Relaxed structures: Rb2CdZnF6

In Rb2CdZnF6, every Rb atom was replaced by Na, K, Cs or Tl. Each began in the structure of Rb2CdZnF6, and the atoms and the lattice relaxed within its symmetry.

Rb2CdZnF6 (Fm-3m), relaxed in PBEsol (GPAW):
{"group": "Fm-3m", "cell": {"a": 8.499}, "sites": [["Cd", "4a", 0, 0, 0], ["F", "24e", 0, 0, 0.2606], ["Rb", "8c", 0.25, 0.25, 0.25], ["Zn", "4b", 0, 0, 0.5]]}

Rb2CdZnF6 (Fm-3m), relaxed in AM05 (VASP):
{"group": "Fm-3m", "cell": {"a": 8.569}, "sites": [["Cd", "4a", 0, 0, 0], ["F", "24e", 0, 0, 0.2609], ["Rb", "8c", 0.25, 0.25, 0.25], ["Zn", "4b", 0, 0, 0.5]]}

Rb2CdZnF6 (Fm-3m), relaxed in HSE06 (VASP):
{"group": "Fm-3m", "cell": {"a": 8.591}, "sites": [["Cd", "4a", 0, 0, 0], ["F", "24e", 0, 0, 0.2607], ["Rb", "8c", 0.25, 0.25, 0.25], ["Zn", "4b", 0, 0, 0.5]]}

Rb2CdZnF6 (Fm-3m), relaxed in optB88-vdW (SIESTA):
{"group": "Fm-3m", "cell": {"a": 8.6}, "sites": [["Cd", "4a", 0, 0, 0], ["F", "24e", 0, 0, 0.2608], ["Rb", "8c", 0.25, 0.25, 0.25], ["Zn", "4b", 0, 0, 0.5]]}

Na2CdZnF6 (Fm-3m), unstable to distortion according to a learned potential, relaxed in PBEsol (GPAW):
{"group": "Fm-3m", "cell": {"a": 8.339}, "sites": [["Cd", "4a", 0, 0, 0], ["F", "24e", 0, 0, 0.2604], ["Na", "8c", 0.25, 0.25, 0.25], ["Zn", "4b", 0, 0, 0.5]]}

Na2CdZnF6 (Fm-3m), unstable to distortion according to a learned potential, relaxed in r2SCAN (VASP):
{"group": "Fm-3m", "cell": {"a": 8.349}, "sites": [["Cd", "4a", 0, 0, 0], ["F", "24e", 0, 0, 0.2611], ["Na", "8c", 0.25, 0.25, 0.25], ["Zn", "4b", 0, 0, 0.5]]}

Na2CdZnF6 (Fm-3m), unstable to distortion according to a learned potential, relaxed in HSE06 (VASP):
{"group": "Fm-3m", "cell": {"a": 8.404}, "sites": [["Cd", "4a", 0, 0, 0], ["F", "24e", 0, 0, 0.2606], ["Na", "8c", 0.25, 0.25, 0.25], ["Zn", "4b", 0, 0, 0.5]]}

Na2CdZnF6 (Fm-3m), unstable to distortion according to a learned potential, relaxed in optB88-vdW (SIESTA):
{"group": "Fm-3m", "cell": {"a": 8.427}, "sites": [["Cd", "4a", 0, 0, 0], ["F", "24e", 0, 0, 0.2607], ["Na", "8c", 0.25, 0.25, 0.25], ["Zn", "4b", 0, 0, 0.5]]}

K2CdZnF6 (Fm-3m), unstable to distortion according to a learned potential, relaxed in PBEsol (GPAW):
{"group": "Fm-3m", "cell": {"a": 8.422}, "sites": [["Cd", "4a", 0, 0, 0], ["F", "24e", 0, 0, 0.2605], ["K", "8c", 0.25, 0.25, 0.25], ["Zn", "4b", 0, 0, 0.5]]}

K2CdZnF6 (Fm-3m), unstable to distortion according to a learned potential, relaxed in r2SCAN (VASP):
{"group": "Fm-3m", "cell": {"a": 8.438}, "sites": [["Cd", "4a", 0, 0, 0], ["F", "24e", 0, 0, 0.2611], ["K", "8c", 0.25, 0.25, 0.25], ["Zn", "4b", 0, 0, 0.5]]}

K2CdZnF6 (Fm-3m), unstable to distortion according to a learned potential, relaxed in HSE06 (VASP):
{"group": "Fm-3m", "cell": {"a": 8.505}, "sites": [["Cd", "4a", 0, 0, 0], ["F", "24e", 0, 0, 0.2606], ["K", "8c", 0.25, 0.25, 0.25], ["Zn", "4b", 0, 0, 0.5]]}

K2CdZnF6 (Fm-3m), unstable to distortion according to a learned potential, relaxed in optB88-vdW (SIESTA):
{"group": "Fm-3m", "cell": {"a": 8.514}, "sites": [["Cd", "4a", 0, 0, 0], ["F", "24e", 0, 0, 0.2606], ["K", "8c", 0.25, 0.25, 0.25], ["Zn", "4b", 0, 0, 0.5]]}

Cs2CdZnF6 (Fm-3m), relaxed in PBEsol (GPAW):
{"group": "Fm-3m", "cell": {"a": 8.644}, "sites": [["Cd", "4a", 0, 0, 0], ["Cs", "8c", 0.25, 0.25, 0.25], ["F", "24e", 0, 0, 0.2609], ["Zn", "4b", 0, 0, 0.5]]}

Cs2CdZnF6 (Fm-3m), relaxed in r2SCAN (VASP):
{"group": "Fm-3m", "cell": {"a": 8.69}, "sites": [["Cd", "4a", 0, 0, 0], ["Cs", "8c", 0.25, 0.25, 0.25], ["F", "24e", 0, 0, 0.2615], ["Zn", "4b", 0, 0, 0.5]]}

Cs2CdZnF6 (Fm-3m), relaxed in HSE06 (VASP):
{"group": "Fm-3m", "cell": {"a": 8.75}, "sites": [["Cd", "4a", 0, 0, 0], ["Cs", "8c", 0.25, 0.25, 0.25], ["F", "24e", 0, 0, 0.2609], ["Zn", "4b", 0, 0, 0.5]]}

Cs2CdZnF6 (Fm-3m), relaxed in optB88-vdW (SIESTA):
{"group": "Fm-3m", "cell": {"a": 8.758}, "sites": [["Cd", "4a", 0, 0, 0], ["Cs", "8c", 0.25, 0.25, 0.25], ["F", "24e", 0, 0, 0.2608], ["Zn", "4b", 0, 0, 0.5]]}

Tl2CdZnF6 (Fm-3m), relaxed in PBEsol (GPAW):
{"group": "Fm-3m", "cell": {"a": 8.49}, "sites": [["Cd", "4a", 0, 0, 0], ["F", "24e", 0, 0, 0.2609], ["Tl", "8c", 0.25, 0.25, 0.25], ["Zn", "4b", 0, 0, 0.5]]}

Tl2CdZnF6 (Fm-3m), relaxed in AM05 (VASP):
{"group": "Fm-3m", "cell": {"a": 8.558}, "sites": [["Cd", "4a", 0, 0, 0], ["F", "24e", 0, 0, 0.2612], ["Tl", "8c", 0.25, 0.25, 0.25], ["Zn", "4b", 0, 0, 0.5]]}

Tl2CdZnF6 (Fm-3m), relaxed in r2SCAN (VASP):
{"group": "Fm-3m", "cell": {"a": 8.525}, "sites": [["Cd", "4a", 0, 0, 0], ["F", "24e", 0, 0, 0.2615], ["Tl", "8c", 0.25, 0.25, 0.25], ["Zn", "4b", 0, 0, 0.5]]}

Tl2CdZnF6 (Fm-3m), relaxed in HSE06 (VASP):
{"group": "Fm-3m", "cell": {"a": 8.609}, "sites": [["Cd", "4a", 0, 0, 0], ["F", "24e", 0, 0, 0.2609], ["Tl", "8c", 0.25, 0.25, 0.25], ["Zn", "4b", 0, 0, 0.5]]}

Tl2CdZnF6 (Fm-3m), relaxed in optB88-vdW (SIESTA):
{"group": "Fm-3m", "cell": {"a": 8.617}, "sites": [["Cd", "4a", 0, 0, 0], ["F", "24e", 0, 0, 0.261], ["Tl", "8c", 0.25, 0.25, 0.25], ["Zn", "4b", 0, 0, 0.5]]}

K2CdZnF6 (Fm-3m), held on the lattice of Rb2CdZnF6, relaxed in PBEsol (GPAW):
{"group": "Fm-3m", "cell": {"a": 8.499}, "sites": [["Cd", "4a", 0, 0, 0], ["F", "24e", 0, 0, 0.2605], ["K", "8c", 0.25, 0.25, 0.25], ["Zn", "4b", 0, 0, 0.5]]}

K2CdZnF6 (Fm-3m), held on the lattice of Rb2CdZnF6, relaxed in r2SCAN (VASP):
{"group": "Fm-3m", "cell": {"a": 8.525}, "sites": [["Cd", "4a", 0, 0, 0], ["F", "24e", 0, 0, 0.2612], ["K", "8c", 0.25, 0.25, 0.25], ["Zn", "4b", 0, 0, 0.5]]}

K2CdZnF6 (Fm-3m), held on the lattice of Rb2CdZnF6, relaxed in HSE06 (VASP):
{"group": "Fm-3m", "cell": {"a": 8.591}, "sites": [["Cd", "4a", 0, 0, 0], ["F", "24e", 0, 0, 0.2606], ["K", "8c", 0.25, 0.25, 0.25], ["Zn", "4b", 0, 0, 0.5]]}

K2CdZnF6 (Fm-3m), held on the lattice of Rb2CdZnF6, relaxed in optB88-vdW (SIESTA):
{"group": "Fm-3m", "cell": {"a": 8.6}, "sites": [["Cd", "4a", 0, 0, 0], ["F", "24e", 0, 0, 0.2608], ["K", "8c", 0.25, 0.25, 0.25], ["Zn", "4b", 0, 0, 0.5]]}
